Relaxed structures: WP

In WP, every P atom was replaced by N or As. Each began in the structure of WP, and the atoms and the lattice relaxed within its symmetry.

WP (Pnma), relaxed in r2SCAN (our DFT code):
{"group": "Pnma", "cell": {"a": 5.738, "b": 3.267, "c": 6.206}, "sites": [["P", "4c", 0.1853, 0.25, 0.4326], ["W", "4c", 0.0139, 0.25, 0.8127]]}

WP (Pnma), relaxed in LDA (VASP):
{"group": "Pnma", "cell": {"a": 5.68, "b": 3.222, "c": 6.198}, "sites": [["P", "4c", 0.1827, 0.25, 0.4346], ["W", "4c", 0.0136, 0.25, 0.812]]}

WP (Pnma), relaxed in TPSS (VASP):
{"group": "Pnma", "cell": {"a": 5.728, "b": 3.232, "c": 6.238}, "sites": [["P", "4c", 0.183, 0.25, 0.4351], ["W", "4c", 0.0137, 0.25, 0.8125]]}

WP (Pnma), relaxed in mBEEF (VASP):
{"group": "Pnma", "cell": {"a": 5.669, "b": 3.232, "c": 6.165}, "sites": [["P", "4c", 0.1819, 0.25, 0.4341], ["W", "4c", 0.0135, 0.25, 0.812]]}

WP (Pnma), relaxed in HSE06 (our DFT code):
{"group": "Pnma", "cell": {"a": 5.714, "b": 3.241, "c": 6.193}, "sites": [["P", "4c", 0.1828, 0.25, 0.4338], ["W", "4c", 0.0141, 0.25, 0.813]]}

WP (Pnma), relaxed in vdW-DF-cx (SIESTA):
{"group": "Pnma", "cell": {"a": 5.746, "b": 3.254, "c": 6.234}, "sites": [["P", "4c", 0.1836, 0.25, 0.4341], ["W", "4c", 0.0139, 0.25, 0.8121]]}

WN (Pnma), relaxed in TPSS (VASP):
{"group": "Pnma", "cell": {"a": 5.786, "b": 2.838, "c": 4.94}, "sites": [["N", "4c", 0.2391, 0.25, 0.4173], ["W", "4c", 0.0008, 0.75, 0.2362]]}

WN (Pnma), relaxed in mBEEF (VASP):
{"group": "Pnma", "cell": {"a": 5.725, "b": 2.818, "c": 4.922}, "sites": [["N", "4c", 0.2357, 0.25, 0.4175], ["W", "4c", 0.001, 0.75, 0.2324]]}

WN (Pnma), relaxed in HSE06 (our DFT code):
{"group": "Pnma", "cell": {"a": 5.685, "b": 2.84, "c": 4.96}, "sites": [["N", "4c", 0.2331, 0.25, 0.4167], ["W", "4c", 0.0014, 0.25, 0.7742]]}

WN (Pnma), relaxed in vdW-DF-cx (SIESTA):
{"group": "Pnma", "cell": {"a": 5.764, "b": 2.841, "c": 4.946}, "sites": [["N", "4c", 0.238, 0.25, 0.4173], ["W", "4c", 0.0008, 0.75, 0.2366]]}

WAs (Pnma), relaxed in LDA (VASP):
{"group": "Pnma", "cell": {"a": 6.015, "b": 3.348, "c": 6.294}, "sites": [["As", "4c", 0.1849, 0.25, 0.4315], ["W", "4c", 0.0157, 0.25, 0.8193]]}

WAs (Pnma), relaxed in TPSS (VASP):
{"group": "Pnma", "cell": {"a": 6.103, "b": 3.358, "c": 6.331}, "sites": [["As", "4c", 0.1855, 0.25, 0.4321], ["W", "4c", 0.0161, 0.25, 0.8209]]}

WAs (Pnma), relaxed in mBEEF (VASP):
{"group": "Pnma", "cell": {"a": 5.962, "b": 3.34, "c": 6.301}, "sites": [["As", "4c", 0.1832, 0.25, 0.4317], ["W", "4c", 0.0148, 0.25, 0.819]]}

WAs (Pnma), relaxed in HSE06 (our DFT code):
{"group": "Pnma", "cell": {"a": 6.06, "b": 3.364, "c": 6.298}, "sites": [["As", "4c", 0.1846, 0.25, 0.4311], ["W", "4c", 0.0163, 0.25, 0.8208]]}

WAs (Pnma), relaxed in vdW-DF-cx (SIESTA):
{"group": "Pnma", "cell": {"a": 6.243, "b": 3.383, "c": 6.279}, "sites": [["As", "4c", 0.1873, 0.25, 0.4312], ["W", "4c", 0.0178, 0.25, 0.8238]]}

WAs (Pnma), held on the lattice of WP, relaxed in r2SCAN (our DFT code):
{"group": "Pnma", "cell": {"a": 5.738, "b": 3.267, "c": 6.206}, "sites": [["As", "4c", 0.179, 0.25, 0.4328], ["W", "4c", 0.0149, 0.25, 0.8177]]}

WAs (Pnma), held on the lattice of WP, relaxed in PBEsol (our DFT code):
{"group": "Pnma", "cell": {"a": 5.686, "b": 3.227, "c": 6.223}, "sites": [["As", "4c", 0.1776, 0.25, 0.4348], ["W", "4c", 0.0143, 0.25, 0.8169]]}

WAs (Pnma), held on the lattice of WP, relaxed in TPSS (VASP):
{"group": "Pnma", "cell": {"a": 5.729, "b": 3.232, "c": 6.237}, "sites": [["As", "4c", 0.1778, 0.25, 0.4351], ["W", "4c", 0.0143, 0.25, 0.8174]]}

WAs (Pnma), held on the lattice of WP, relaxed in mBEEF (VASP):
{"group": "Pnma", "cell": {"a": 5.667, "b": 3.231, "c": 6.167}, "sites": [["As", "4c", 0.1773, 0.25, 0.4337], ["W", "4c", 0.0142, 0.25, 0.8171]]}

WAs (Pnma), held on the lattice of WP, relaxed in HSE06 (our DFT code):
{"group": "Pnma", "cell": {"a": 5.714, "b": 3.241, "c": 6.194}, "sites": [["As", "4c", 0.1779, 0.25, 0.4338], ["W", "4c", 0.0146, 0.25, 0.8175]]}

WAs (Pnma), held on the lattice of WP, relaxed in vdW-DF-cx (SIESTA):
{"group": "Pnma", "cell": {"a": 5.746, "b": 3.253, "c": 6.234}, "sites": [["As", "4c", 0.178, 0.25, 0.4341], ["W", "4c", 0.0151, 0.25, 0.8179]]}
